Computed properties of Zr3GeO8 (Immm)

This crystal was modelled from Sn3GeO8 (Immm; itself made from SnO2 by substitution) by replacing Sn by Zr.

Method
The geometry is from PBE (VASP, 520 eV cutoff) under symmetry constraints. Single-point runs followed with G0W0@PBE (VASP) and r2SCAN (VASP). Values from the machine-learned potential SevenNet-l3i5 follow a separate relaxation.

Computing times, on virtual CPUs of a shared server
Method | k-points | One run
PBE (VASP) | 5×5×5 | not given
r2SCAN (VASP) | 5×5×5 | not given
HSE06@PBE (GPAW) | 3×3×3 | 3.3 min on 6 CPUs
G0W0@PBE (VASP) | 2×2×2 | not given
SevenNet-l3i5 | n/a | 1.4 s on 1 CPU
One run is the wall time to compute the 12-atom cell from scratch, at fixed geometry with those k-points, plus any analysis of its bands, orbitals and charges, which differs between methods.

The G0W0@PBE gap is rough, as its k-mesh is coarse.

Structure
{"space_group": "Immm (No. 71)", "abc_angstrom": [6.387, 6.788, 6.789], "angles": [90, 90, 90], "sites": [["O", "8n", 0.2289, 0.1875, 0], ["O", "4i", 0, 0, 0.2962], ["O", "4j", 0, 0.5, 0.1968], ["Ge", "2a", 0, 0, 0], ["Zr", "4f", 0.2488, 0.5, 0], ["Zr", "2b", 0.5, 0, 0]]}

Zr has 6 O at 2.06 to 2.15 Å; Ge has 6 O at 1.94 to 2.01 Å.

Properties
Band gap (eV): PBE gives 2.08, G0W0@PBE gives 3.46, r2SCAN gives 2.59
Formation energy (eV/atom): PBE gives −2.910, SevenNet-l3i5 gives −2.822
Volume per atom (Å³): PBE gives 12.26, SevenNet-l3i5 gives 12.40
Bulk modulus (GPa): PBE gives 192, SevenNet-l3i5 gives 193
Harmonic-mean electron mass (m_e): PBE gives 0.659
Harmonic-mean hole mass (m_e): PBE gives 1.88

In PBE the gap is direct; the valence edge is mainly O p; the conduction edge is mainly Zr d and Ge s. The force field rigid-ion Morse disagrees on the bulk modulus, giving 260 GPa.

Stability
At 0 K, PBE finds no imaginary vibration at the zone centre.